Ti3CuGe3Si2 (P-62m)

This crystal was modelled from Ti3CuAl3Si2 (P-62m) by replacing Al by Ge.

Method
We optimised the atoms and lattice with plane-wave r2SCAN, keeping the symmetry. For comparison we relaxed it with the hybrid HSE06, PBEsol and the hybrid HSE12+SOC.

Computing times, on virtual CPUs of a shared AMD EPYC server
Method | k-points | One run
r2SCAN | 6×6×9 | 57 s on 1 CPU
PBEsol | 6×6×9 | 32 s on 1 CPU
r2SCAN+SOC | 6×6×9 | 70 s on 2 CPUs
HSE06 | 6×6×9 | 56 s on 6 CPUs
HSE12+SOC | 6×6×9 | 4.1 min on 16 CPUs
PBEsol+DMFT (w2dynamics) | 12×8×8 | not given
One run is the wall time to compute the 9-atom cell from scratch, at fixed geometry with those k-points, plus any analysis of its bands, orbitals and charges, which differs between methods. DMFT's k-points and times are for primitive cells, which can have fewer atoms, and one run covers its bands and all the iterations of its loop.

A machine-learned potential finds that this structure, once disturbed, distorts and gains at least 116 meV per atom. HSE06 tends to make a metal's bands too wide and its moments too large, so a GGA is often nearer to measurement. HSE12+SOC tends to make a metal's bands too wide and its moments too large, so a GGA is often nearer to measurement. HSE12 is a refit of the screened hybrid HSE06, with more exact exchange. The density of states is a broadened average over interpolated bands, and can be 20% or more from the value at the Fermi level itself.

Structure
data_Ti3CuGe3Si2
_symmetry_space_group_name_H-M 'P-62m'
_symmetry_Int_Tables_number 189
_cell_length_a 6.671
_cell_length_b 6.671
_cell_length_c 3.496
_cell_angle_alpha 90
_cell_angle_beta 90
_cell_angle_gamma 120
loop_
_atom_site_label
_atom_site_fract_x
_atom_site_fract_y
_atom_site_fract_z
Ge1 0 0.2683 0.5
Si1 0.3333 0.6667 0.5
Ti1 0 0.5994 0
Cu1 0 0 0

Properties
Property | Method and value
Formation energy (eV/atom) | r2SCAN gives −0.207, HSE06 gives −0.194, PBEsol gives −0.314
Volume per atom (Å³) | r2SCAN gives 14.97, HSE06 gives 14.91, PBEsol gives 14.74, HSE12+SOC gives 14.80
Density of states at E_F (states/eV per atom) | r2SCAN gives 0.56, HSE06 gives 0.42, PBEsol gives 0.57, HSE12+SOC gives 0.37
Highest phonon at Γ (cm⁻¹) | PBEsol gives 349

It has no band gap in r2SCAN, and the states at the Fermi level are mainly Ti d. It has none in HSE06 or HSE12+SOC either. Dynamical mean-field theory (PBEsol+DMFT in w2dynamics; U = 3.7 eV and J = 0.57 eV on Ti d) describes the paramagnet at 600 K. Such results depend on U and J. The paramagnet is a Fermi liquid. It has a mass enhancement of 1.2 and no large unscreened d moment.

Stability
At 0 K, PBEsol finds almost no stiffness against one strain.